Relaxed structures: ZrCoZn

In ZrCoZn, one Co atom in 9 (9-fold site) was replaced by Mn, Ru or Au. All runs used one cell of 27 atoms, in which the atoms and the lattice relaxed.

ZrCoZn (P31m), relaxed in r2SCAN:
{"group": "P31m", "cell": {"a": 6.861, "c": 3.348}, "sites": [["Co", "1a", 0, 0, 0.9995], ["Co", "2b", "1/3", "2/3", 0.501], ["Zn", "3c", 0, 0.7422, 0.4996], ["Zr", "3c", 0, 0.4056, 0.9999]]}

ZrCoZn (P31m), relaxed in PBEsol:
{"group": "P31m", "cell": {"a": 6.777, "c": 3.363}, "sites": [["Co", "1a", 0, 0, 0.0005], ["Co", "2b", "1/3", "2/3", 0.4988], ["Zn", "3c", 0, 0.2576, 0.5005], ["Zr", "3c", 0, 0.5946, 0.0002]]}

ZrCoZn (P31m), relaxed in r2SCAN+rVV10:
{"group": "P31m", "cell": {"a": 6.842, "c": 3.333}, "sites": [["Co", "1a", 0, 0, 0.0005], ["Co", "2b", "1/3", "2/3", 0.4991], ["Zn", "3c", 0, 0.2581, 0.5004], ["Zr", "3c", 0, 0.5946, 0.0001]]}

ZrCoZn (P31m), relaxed in HSE06:
{"group": "P31m", "cell": {"a": 7.02, "c": 3.204}, "sites": [["Co", "1a", 0, 0, 0.9994], ["Co", "2b", "1/3", "2/3", 0.5005], ["Zn", "3c", 0, 0.2622, 0.4996], ["Zr", "3c", 0, 0.5969, 0.0002]]}

Mn substituting for Co (9-fold site) in ZrCoZn (P31m), 1 in 9, relaxed in r2SCAN:
{"group": "R3", "cell": {"a": 11.922, "c": 10.007}, "sites": [["Co", "3a", 0, 0, 0.5007], ["Co", "3a", 0, 0, 0.8314], ["Co", "9b", 0.0002, 0.3335, 0.8331], ["Co", "9b", 0.0023, 0.6689, 0.6668], ["Mn", "3a", 0, 0, 0.167], ["Zn", "9b", 0.1716, 0.7533, 0.1666], ["Zn", "9b", 0.1719, 0.7517, 0.8351], ["Zn", "9b", 0.1728, 0.7528, 0.4985], ["Zr", "9b", 0.0629, 0.1971, 0.9991], ["Zr", "9b", 0.0638, 0.1988, 0.3351], ["Zr", "9b", 0.0639, 0.1988, 0.666]]}

Mn substituting for Co (9-fold site) in ZrCoZn (P31m), 1 in 9, relaxed in PBEsol:
{"group": "R3", "cell": {"a": 11.734, "c": 10.122}, "sites": [["Co", "3a", 0, 0, 0.4985], ["Co", "3a", 0, 0, 0.8334], ["Co", "9b", 0.0003, 0.6644, 0.3334], ["Co", "9b", 0.0003, 0.3335, 0.8332], ["Mn", "3a", 0, 0, 0.1673], ["Zn", "9b", 0.1708, 0.7518, 0.8351], ["Zn", "9b", 0.1709, 0.7529, 0.1662], ["Zn", "9b", 0.172, 0.7525, 0.499], ["Zr", "9b", 0.0624, 0.197, 0.9997], ["Zr", "9b", 0.0634, 0.1974, 0.6659], ["Zr", "9b", 0.0637, 0.1991, 0.3345]]}

Mn substituting for Co (9-fold site) in ZrCoZn (P31m), 1 in 9, relaxed in r2SCAN+rVV10:
{"group": "R3", "cell": {"a": 11.898, "c": 9.947}, "sites": [["Co", "3a", 0, 0, 0.5009], ["Co", "3a", 0, 0, 0.8314], ["Co", "9b", 0.0002, 0.6646, 0.3334], ["Co", "9b", 0.0002, 0.3335, 0.8332], ["Mn", "3a", 0, 0, 0.1668], ["Zn", "9b", 0.172, 0.7534, 0.1665], ["Zn", "9b", 0.1722, 0.752, 0.8351], ["Zn", "9b", 0.1731, 0.7529, 0.4986], ["Zr", "9b", 0.0632, 0.1973, 0.9992], ["Zr", "9b", 0.064, 0.1988, 0.666], ["Zr", "9b", 0.0641, 0.1988, 0.3349]]}

Mn substituting for Co (9-fold site) in ZrCoZn (P31m), 1 in 9, relaxed in HSE06:
{"group": "R3", "cell": {"a": 12.163, "c": 9.636}, "sites": [["Co", "3a", 0, 0, 0.1695], ["Co", "3a", 0, 0, 0.4964], ["Co", "9b", 0.0001, 0.3329, 0.1667], ["Co", "9b", 0.0026, 0.669, 0.3332], ["Mn", "3a", 0, 0, 0.8338], ["Zn", "9b", 0.1743, 0.7547, 0.8331], ["Zn", "9b", 0.1747, 0.753, 0.5022], ["Zn", "9b", 0.1757, 0.754, 0.1647], ["Zr", "9b", 0.0643, 0.1959, 0.6662], ["Zr", "9b", 0.065, 0.1976, 0.0016], ["Zr", "9b", 0.0653, 0.1997, 0.3324]]}

Ru substituting for Co (9-fold site) in ZrCoZn (P31m), 1 in 9, relaxed in r2SCAN:
{"group": "R3", "cell": {"a": 11.914, "c": 10.113}, "sites": [["Co", "3a", 0, 0, 0.494], ["Co", "3a", 0, 0, 0.8385], ["Co", "9b", 0.0001, 0.3337, 0.1665], ["Co", "9b", 0.0035, 0.668, 0.3334], ["Ru", "3a", 0, 0, 0.1673], ["Zn", "9b", 0.1676, 0.7546, 0.8331], ["Zn", "9b", 0.1718, 0.7516, 0.5023], ["Zn", "9b", 0.172, 0.7522, 0.1646], ["Zr", "9b", 0.0609, 0.1941, 0.6659], ["Zr", "9b", 0.0632, 0.2005, 0.9992], ["Zr", "9b", 0.0658, 0.2034, 0.3351]]}

Ru substituting for Co (9-fold site) in ZrCoZn (P31m), 1 in 9, relaxed in PBEsol:
{"group": "R3", "cell": {"a": 11.791, "c": 10.115}, "sites": [["Co", "3a", 0, 0, 0.1602], ["Co", "3a", 0, 0, 0.5055], ["Co", "9b", 0.0001, 0.3339, 0.8331], ["Co", "9b", 0.0035, 0.6679, 0], ["Ru", "3a", 0, 0, 0.8339], ["Zn", "9b", 0.1681, 0.7548, 0.4998], ["Zn", "9b", 0.1722, 0.7519, 0.1691], ["Zn", "9b", 0.1724, 0.7523, 0.8312], ["Zr", "9b", 0.0614, 0.1941, 0.3326], ["Zr", "9b", 0.0636, 0.2008, 0.6661], ["Zr", "9b", 0.0661, 0.2037, 0.0015]]}

Ru substituting for Co (9-fold site) in ZrCoZn (P31m), 1 in 9, relaxed in r2SCAN+rVV10:
{"group": "R3", "cell": {"a": 11.88, "c": 10.069}, "sites": [["Co", "3a", 0, 0, 0.4938], ["Co", "3a", 0, 0, 0.8386], ["Co", "9b", 0.0001, 0.3337, 0.1665], ["Co", "9b", 0.0035, 0.668, 0.3334], ["Ru", "3a", 0, 0, 0.1673], ["Zn", "9b", 0.1678, 0.7546, 0.8331], ["Zn", "9b", 0.172, 0.7517, 0.5024], ["Zn", "9b", 0.1721, 0.7523, 0.1645], ["Zr", "9b", 0.061, 0.1941, 0.6659], ["Zr", "9b", 0.0634, 0.2007, 0.9992], ["Zr", "9b", 0.066, 0.2035, 0.3351]]}

Ru substituting for Co (9-fold site) in ZrCoZn (P31m), 1 in 9, relaxed in HSE06:
{"group": "R3", "cell": {"a": 12.211, "c": 9.642}, "sites": [["Co", "3a", 0, 0, 0.4989], ["Co", "3a", 0, 0, 0.8348], ["Co", "9b", 0.0001, 0.3328, 0.4999], ["Co", "9b", 0.0027, 0.6678, 0.3331], ["Ru", "3a", 0, 0, 0.1669], ["Zn", "9b", 0.1721, 0.7558, 0.8334], ["Zn", "9b", 0.1749, 0.7529, 0.5018], ["Zn", "9b", 0.1755, 0.754, 0.1645], ["Zr", "9b", 0.0629, 0.1962, 0.6659], ["Zr", "9b", 0.0645, 0.2003, 0.999], ["Zr", "9b", 0.0679, 0.2032, 0.3356]]}

Au substituting for Co (9-fold site) in ZrCoZn (P31m), 1 in 9, spin-polarized, relaxed in r2SCAN (doubtful):
{"group": "R3", "cell": {"a": 12.166, "c": 9.932}, "sites": [["Au", "3a", 0, 0, 0.1663], ["Co", "3a", 0, 0, 0.4945], ["Co", "3a", 0, 0, 0.8416], ["Co", "9b", 0.0005, 0.3336, 0.167], ["Co", "9b", 0.0055, 0.6721, 0.3324], ["Zn", "9b", 0.1709, 0.7562, 0.8285], ["Zn", "9b", 0.1745, 0.7514, 0.5066], ["Zn", "9b", 0.1769, 0.7526, 0.1634], ["Zr", "9b", 0.063, 0.194, 0.6671], ["Zr", "9b", 0.0686, 0.2117, 0.9964], ["Zr", "9b", 0.0729, 0.2123, 0.3377]]}

Au substituting for Co (9-fold site) in ZrCoZn (P31m), 1 in 9, spin-polarized, relaxed in PBEsol:
{"group": "R3", "cell": {"a": 11.911, "c": 10.028}, "sites": [["Au", "3a", 0, 0, 0.1653], ["Co", "3a", 0, 0, 0.4974], ["Co", "3a", 0, 0, 0.8392], ["Co", "9b", 0.0001, 0.3341, 0.8336], ["Co", "9b", 0.0006, 0.6618, 0.9994], ["Zn", "9b", 0.1697, 0.7553, 0.8279], ["Zn", "9b", 0.1734, 0.7513, 0.5062], ["Zn", "9b", 0.1753, 0.7522, 0.1645], ["Zr", "9b", 0.0617, 0.1926, 0.6674], ["Zr", "9b", 0.0669, 0.2116, 0.9951], ["Zr", "9b", 0.0698, 0.2107, 0.3386]]}

Au substituting for Co (9-fold site) in ZrCoZn (P31m), 1 in 9, spin-polarized, relaxed in r2SCAN+rVV10 (doubtful):
{"group": "R3", "cell": {"a": 12.105, "c": 9.884}, "sites": [["Au", "3a", 0, 0, 0.1665], ["Co", "3a", 0, 0, 0.4943], ["Co", "3a", 0, 0, 0.842], ["Co", "9b", 0.0001, 0.3338, 0.8338], ["Co", "9b", 0.0002, 0.6614, 0.999], ["Zn", "9b", 0.1707, 0.7558, 0.8279], ["Zn", "9b", 0.1745, 0.7515, 0.5068], ["Zn", "9b", 0.1766, 0.7524, 0.1637], ["Zr", "9b", 0.0628, 0.1934, 0.6671], ["Zr", "9b", 0.0684, 0.2122, 0.9961], ["Zr", "9b", 0.0721, 0.2125, 0.3381]]}

Au substituting for Co (9-fold site) in ZrCoZn (P31m), 1 in 9, spin-polarized, relaxed in HSE06 (doubtful):
{"group": "R3", "cell": {"a": 12.51, "c": 9.903}, "sites": [["Au", "3a", 0, 0, 0.1728], ["Co", "3a", 0, 0, 0.4837], ["Co", "3a", 0, 0, 0.8401], ["Co", "9b", 0.0002, 0.6825, 0.67], ["Co", "9b", 0.0029, 0.336, 0.8322], ["Zn", "9b", 0.1768, 0.7595, 0.8363], ["Zn", "9b", 0.1781, 0.7553, 0.1558], ["Zn", "9b", 0.1792, 0.7536, 0.5084], ["Zr", "9b", 0.0565, 0.1866, 0.6651], ["Zr", "9b", 0.0627, 0.2026, 0.9944], ["Zr", "9b", 0.0731, 0.2133, 0.3389]]}
